Relaxed structures: Y2TeO6

Films of Y2TeO6 with (10-11) faces were cut to different thicknesses. Each has the bulk's composition, and bare surfaces. Indices refer to the conventional cell of the ordered crystal (R-3). The in-plane lattice was held at the bulk's, and all atoms relaxed.

Y2TeO6 (R-3), relaxed in PBEsol (GPAW):
{"group": "R-3", "cell": {"a": 5.948, "c": 14.971}, "sites": [["O", "18f", 0.053, 0.5938, 0.5864], ["Te", "3a", 0, 0, 0], ["Y", "6c", 0, 0, 0.2046]]}

The (10-11) surface of Y2TeO6 (R-3), 4.9 Å film, relaxed in PBEsol (GPAW):
9
Lattice="6.0575 -0.0039 0 -2.9165 5.1834 0 0 0 16.5287" pbc="T T F"
O 0.811 3.557 6.566
Y 2.457 4.749 7.355
O -1.842 3.596 7.576
O -0.381 1.517 8.097
Te -0.002 3.411 8.264
O 3.294 0.121 8.432
O 1.837 3.226 8.953
Y 3.596 2.069 9.174
O -0.815 3.265 9.963

The (10-11) surface of Y2TeO6 (R-3), 9.8 Å film, relaxed in PBEsol (GPAW):
18
Lattice="6.0575 -0.0039 0 -2.9165 5.1834 0 0 0 21.4134" pbc="T T F"
O 0.81 3.505 6.548
Y 2.418 4.766 7.395
O -1.875 3.618 7.626
O -0.437 1.537 8.224
Te -0.05 3.425 8.22
O 3.231 0.136 8.329
O 1.764 3.263 8.97
Y 3.487 2.01 9.31
O -0.821 3.398 9.987
O 3.731 1.652 11.426
Y -0.577 3.04 12.103
O 1.146 1.787 12.443
O -0.321 4.913 13.084
Te 2.96 1.624 13.193
O 3.347 3.512 13.189
O 4.785 1.432 13.788
Y 0.492 0.284 14.018
O 2.1 1.545 14.866

The (10-11) surface of Y2TeO6 (R-3), 14.7 Å film, relaxed in PBEsol (GPAW):
27
Lattice="6.0575 -0.0039 0 -2.9165 5.1834 0 0 0 26.298" pbc="T T F"
O 0.814 3.494 6.559
Y 2.42 4.761 7.399
O -1.871 3.618 7.637
O -0.435 1.532 8.229
Te -0.045 3.42 8.233
O 3.23 0.131 8.329
O 1.768 3.263 8.978
Y 3.491 2.006 9.299
O -0.816 3.388 10.005
O 3.697 1.606 11.402
Y -0.618 3.063 12.139
O 1.104 1.821 12.521
Te 2.912 1.639 13.149
O 3.298 3.522 13.109
O -0.39 4.939 13.189
O 4.721 1.456 13.777
Y 0.385 0.218 14.159
O 2.127 1.671 14.896
O -2.334 5.076 16.293
Y 2.333 1.271 16.999
O 4.057 0.014 17.32
O 2.594 3.146 17.969
O 0.202 1.749 18.069
Te 2.953 5.041 18.065
O -1.279 4.847 18.661
Y 0.488 3.7 18.899
O 2.094 4.966 19.739

The (10-11) surface of Y2TeO6 (R-3), 19.5 Å film, relaxed in PBEsol (GPAW):
36
Lattice="6.0575 -0.0039 0 -2.9165 5.1834 0 0 0 31.1826" pbc="T T F"
O 0.826 3.483 6.554
Y 2.434 4.746 7.396
O -1.856 3.604 7.634
O -0.421 1.518 8.223
Te -0.031 3.405 8.229
O 3.247 0.115 8.331
O 1.782 3.245 8.972
Y 3.506 1.991 9.299
O -0.8 3.37 10.002
O 3.701 1.601 11.405
Y -0.611 3.053 12.138
O 1.114 1.821 12.533
O 3.306 3.511 13.113
Te 2.923 1.629 13.157
O -0.382 4.931 13.182
O 4.732 1.447 13.773
Y 0.396 0.21 14.147
O 2.144 1.649 14.912
O -2.379 5.043 16.271
Y 2.285 1.299 17.035
O 4.007 0.057 17.409
O 0.147 1.761 18
Te 2.9 5.059 18.026
O 2.516 3.177 18.069
O -1.349 4.871 18.65
Y 0.376 3.639 19.045
O 2.121 5.087 19.778
O 0.565 3.322 21.181
Y 2.316 4.697 21.884
O 4.04 3.443 22.211
O -0.565 1.394 22.852
Te -0.204 3.287 22.953
O 0.186 5.174 22.96
O 1.621 3.088 23.548
Y 3.388 1.942 23.787
O -1.061 3.209 24.629
